Relaxed structures: K2SrNiN6O12

Hydrostatic pressure was applied to K2SrNiN6O12. The atoms and the lattice relaxed at each pressure.

K2SrNiN6O12 (Fm-3), at 1.5 GPa, spin-polarized, relaxed in r2SCAN (VASP):
{"group": "Fm-3", "cell": {"a": 10.311}, "sites": [["K", "8c", 0.25, 0.25, 0.25], ["N", "24e", 0, 0, 0.1975], ["Ni", "4a", 0, 0, 0], ["O", "48h", 0, 0.104, 0.2609], ["Sr", "4b", 0, 0, 0.5]]}

K2SrNiN6O12 (Fm-3), at 1.5 GPa, spin-polarized, relaxed in PBEsol (GPAW):
{"group": "Fm-3", "cell": {"a": 10.278}, "sites": [["K", "8c", 0.25, 0.25, 0.25], ["N", "24e", 0, 0, 0.1973], ["Ni", "4a", 0, 0, 0], ["O", "48h", 0, 0.1039, 0.2605], ["Sr", "4b", 0, 0, 0.5]]}

K2SrNiN6O12 (Fm-3), at 3 GPa, spin-polarized, relaxed in r2SCAN (VASP):
{"group": "Fm-3", "cell": {"a": 10.211}, "sites": [["K", "8c", 0.25, 0.25, 0.25], ["N", "24e", 0, 0, 0.1979], ["Ni", "4a", 0, 0, 0], ["O", "48h", 0, 0.105, 0.2617], ["Sr", "4b", 0, 0, 0.5]]}

K2SrNiN6O12 (Fm-3), at 3 GPa, spin-polarized, relaxed in PBEsol (GPAW):
{"group": "Fm-3", "cell": {"a": 10.171}, "sites": [["K", "8c", 0.25, 0.25, 0.25], ["N", "24e", 0, 0, 0.1976], ["Ni", "4a", 0, 0, 0], ["O", "48h", 0, 0.1051, 0.2613], ["Sr", "4b", 0, 0, 0.5]]}

K2SrNiN6O12 (Fm-3), at 4.5 GPa, spin-polarized, relaxed in r2SCAN (VASP):
{"group": "Fm-3", "cell": {"a": 10.127}, "sites": [["K", "8c", 0.25, 0.25, 0.25], ["N", "24e", 0, 0, 0.1981], ["Ni", "4a", 0, 0, 0], ["O", "48h", 0, 0.106, 0.2623], ["Sr", "4b", 0, 0, 0.5]]}

K2SrNiN6O12 (Fm-3), at 4.5 GPa, spin-polarized, relaxed in PBEsol (GPAW):
{"group": "Fm-3", "cell": {"a": 10.082}, "sites": [["K", "8c", 0.25, 0.25, 0.25], ["N", "24e", 0, 0, 0.198], ["Ni", "4a", 0, 0, 0], ["O", "48h", 0, 0.1061, 0.262], ["Sr", "4b", 0, 0, 0.5]]}
